Relaxed structures: HfAu2In

In HfAu2In, one In atom in 8 was replaced by Sn or Pb. All runs used one cell of 32 atoms, in which the atoms and the lattice relaxed.

HfAu2In (Fm-3m), relaxed in r2SCAN:
{"group": "Fm-3m", "cell": {"a": 6.735}, "sites": [["Au", "8c", 0.25, 0.25, 0.25], ["Hf", "4a", 0, 0, 0], ["In", "4b", 0, 0, 0.5]]}

HfAu2In (Fm-3m), relaxed in HSE06:
{"group": "Fm-3m", "cell": {"a": 6.743}, "sites": [["Au", "8c", 0.25, 0.25, 0.25], ["Hf", "4a", 0, 0, 0], ["In", "4b", 0, 0, 0.5]]}

Sn substituting for In in HfAu2In (Fm-3m), 1 in 8, relaxed in r2SCAN:
{"group": "Fm-3m", "cell": {"a": 13.489}, "sites": [["Au", "32f", 0.1241, 0.1241, 0.1241], ["Au", "32f", 0.1268, 0.1268, 0.3732], ["Hf", "8c", 0.25, 0.25, 0.25], ["Hf", "24e", 0, 0, 0.2512], ["In", "4a", 0, 0, 0], ["In", "24d", 0, 0.25, 0.25], ["Sn", "4b", 0, 0, 0.5]]}

Sn substituting for In in HfAu2In (Fm-3m), 1 in 8, relaxed in PBEsol:
{"group": "Fm-3m", "cell": {"a": 13.405}, "sites": [["Au", "32f", 0.1244, 0.1244, 0.1244], ["Au", "32f", 0.1265, 0.1265, 0.3735], ["Hf", "8c", 0.25, 0.25, 0.25], ["Hf", "24e", 0, 0, 0.2508], ["In", "4a", 0, 0, 0], ["In", "24d", 0, 0.25, 0.25], ["Sn", "4b", 0, 0, 0.5]]}

Sn substituting for In in HfAu2In (Fm-3m), 1 in 8, relaxed in HSE06:
{"group": "Fm-3m", "cell": {"a": 13.499}, "sites": [["Au", "32f", 0.1244, 0.1244, 0.1244], ["Au", "32f", 0.1263, 0.1263, 0.3737], ["Hf", "8c", 0.25, 0.25, 0.25], ["Hf", "24e", 0, 0, 0.2505], ["In", "4a", 0, 0, 0], ["In", "24d", 0, 0.25, 0.25], ["Sn", "4b", 0, 0, 0.5]]}

Pb substituting for In in HfAu2In (Fm-3m), 1 in 8, relaxed in r2SCAN:
{"group": "Fm-3m", "cell": {"a": 13.521}, "sites": [["Au", "32f", 0.1244, 0.1244, 0.1244], ["Au", "32f", 0.1283, 0.1283, 0.3717], ["Hf", "8c", 0.25, 0.25, 0.25], ["Hf", "24e", 0, 0, 0.2495], ["In", "4a", 0, 0, 0], ["In", "24d", 0, 0.25, 0.25], ["Pb", "4b", 0, 0, 0.5]]}

Pb substituting for In in HfAu2In (Fm-3m), 1 in 8, relaxed in PBEsol:
{"group": "Fm-3m", "cell": {"a": 13.434}, "sites": [["Au", "32f", 0.1245, 0.1245, 0.1245], ["Au", "32f", 0.1281, 0.1281, 0.3719], ["Hf", "8c", 0.25, 0.25, 0.25], ["Hf", "24e", 0, 0, 0.2495], ["In", "4a", 0, 0, 0], ["In", "24d", 0, 0.25, 0.25], ["Pb", "4b", 0, 0, 0.5]]}

Pb substituting for In in HfAu2In (Fm-3m), 1 in 8, relaxed in HSE06:
{"group": "Fm-3m", "cell": {"a": 13.532}, "sites": [["Au", "32f", 0.1245, 0.1245, 0.1245], ["Au", "32f", 0.1281, 0.1281, 0.3719], ["Hf", "8c", 0.25, 0.25, 0.25], ["Hf", "24e", 0, 0, 0.2496], ["In", "4a", 0, 0, 0], ["In", "24d", 0, 0.25, 0.25], ["Pb", "4b", 0, 0, 0.5]]}
